Trigonal Y2ScTl9 from first principles

Y2ScTl9 was modelled from La2ScIn9 (P-3m1; itself made from LaIn3 by substitution) by replacing In by Tl, then replacing La by Y.

Method
VASP relaxed the cell in PBEsol, with PBE PAW potentials (Sc_sv, Y_sv, Tl_d), a 450 eV cutoff, Gaussian smearing of 0.1 eV. A copy was also relaxed with the machine-learned potential MACE-MPA-0.

Computing times, on virtual CPUs of a shared server
Method | k-points | One run
PBEsol (VASP) | 5×5×4 | 1.8 min on 4 CPUs
LAK (VASP) | 5×5×4 | 5.3 min on 6 CPUs
MACE-MPA-0 | n/a | under 1 s on 1 CPU
One run is the wall time to compute the 12-atom cell from scratch, at fixed geometry with those k-points, plus any analysis of its bands, orbitals and charges, which differs between methods.

The density of states is a broadened average over interpolated bands, and can be 20% or more from the value at the Fermi level itself.

Structure
The crystal is trigonal, P-3m1 (No. 164), with a = 6.612 Å, c = 7.959 Å. Its sites are Sc 1b (0, 0, 1/2); Tl 6i (0.3293, 0.1646, 0.172), 3f (0, 1/2, 1/2); Y 2d (1/3, 2/3, 0.161).

Stability
At 0 K, MACE-MPA-0 finds no imaginary vibration in a supercell of 48 atoms.

Properties
Method | Formation energy (eV/atom) | Volume per atom (Å³) | Bulk modulus (GPa) | Density of states within 0.4 eV of E_F (states/eV per atom)
PBEsol | −0.259 | 25.11 | n/a | 0.51
MACE-MPA-0 | −0.202 | 26.75 | 49 | n/a

It has no band gap in PBEsol.